Relaxed structures: Pb5S2Se2Te

Films of Pb5S2Se2Te with (100) faces were cut to different thicknesses. Each has the bulk's composition, and bare surfaces. The in-plane lattice was held at the bulk's, and all atoms relaxed.

The (100) surface of Pb5S2Se2Te (I4mm), 4.3 Å film, relaxed in PBEsol (Quantum ESPRESSO):
20
Lattice="30.641 0 0 0 4.309 0 0 0 15.1568" pbc="T T F"
Te 12.126 2.155 5.886
Pb 15.44 2.155 5.98
Se 18.448 2.155 6.211
Pb 21.574 2.155 6.311
Pb 8.902 2.155 6.533
Se 24.546 2.155 6.846
Pb 3.066 2.155 7.14
S 5.995 2.155 7.214
Pb 27.758 2.155 7.241
S 0.03 2.155 7.53
S 15.35 0 7.627
Pb 12.437 0 7.916
S 21.316 0 7.943
Pb 18.386 0 8.017
Se 9.225 0 8.311
Pb 24.223 0 8.624
Pb 6.253 0 8.846
Se 3.128 0 8.946
Pb 0.119 0 9.177
Te 27.447 0 9.271

The (100) surface of Pb5S2Se2Te (I4mm), 6.5 Å film, relaxed in PBEsol (Quantum ESPRESSO):
30
Lattice="30.641 0 0 0 4.309 0 0 0 17.3136" pbc="T T F"
Te 12.033 2.155 6.355
Pb 28.061 2.155 6.469
Pb 3.359 2.155 6.63
Pb 9.205 2.155 6.637
Se 18.173 2.155 6.584
Se 24.216 2.155 6.587
S 5.876 2.155 6.727
Pb 21.581 2.155 6.722
S 30.561 2.155 6.717
Pb 15.536 2.155 6.755
Pb 0.052 0 8.657
Se 3.049 0 8.657
Pb 6.131 0 8.657
Se 9.168 0 8.657
Pb 12.342 0 8.657
S 15.321 0 8.657
Pb 18.435 0 8.657
S 21.372 0 8.657
Pb 24.355 0 8.657
Te 27.507 0 8.657
S 5.876 2.155 10.587
Pb 15.536 2.155 10.559
Pb 21.581 2.155 10.591
S 30.561 2.155 10.597
Pb 3.359 2.155 10.683
Pb 9.205 2.155 10.677
Se 18.173 2.155 10.729
Se 24.216 2.155 10.727
Pb 28.061 2.155 10.844
Te 12.033 2.155 10.958

The (100) surface of Pb5S2Se2Te (I4mm), 8.6 Å film, relaxed in PBEsol (Quantum ESPRESSO):
40
Lattice="30.641 0 0 0 4.309 0 0 0 19.4703" pbc="T T F"
Te 12.037 2.155 5.685
Pb 15.474 2.155 6.137
Se 18.376 2.155 6.124
Pb 8.98 2.155 6.435
Pb 21.618 2.155 6.401
Se 24.496 2.155 6.757
Pb 27.947 2.155 7.011
Pb 3.191 2.155 7.085
S 5.951 2.155 7.167
S 0.02 2.155 7.408
Pb 12.322 0 7.776
S 15.271 0 7.832
Pb 18.402 0 7.995
S 21.286 0 8.074
Se 9.207 0 8.265
Pb 24.332 0 8.598
Se 3.103 0 8.937
Pb 6.208 0 8.861
Te 27.459 0 9.04
Pb 0.088 0 9.13
Pb 15.408 2.155 10.34
Te 12.138 2.155 10.43
Se 18.423 2.155 10.534
Pb 21.529 2.155 10.61
Pb 9.012 2.155 10.873
Se 24.527 2.155 11.206
S 5.966 2.155 11.397
Pb 3.082 2.155 11.475
S 30.592 2.155 11.639
Pb 27.642 2.155 11.694
S 15.34 0 12.062
S 21.272 0 12.303
Pb 18.511 0 12.385
Pb 12.627 0 12.459
Se 9.176 0 12.714
Pb 24.301 0 13.035
Pb 6.298 0 13.069
Pb 0.153 0 13.334
Se 3.055 0 13.346
Te 27.357 0 13.785
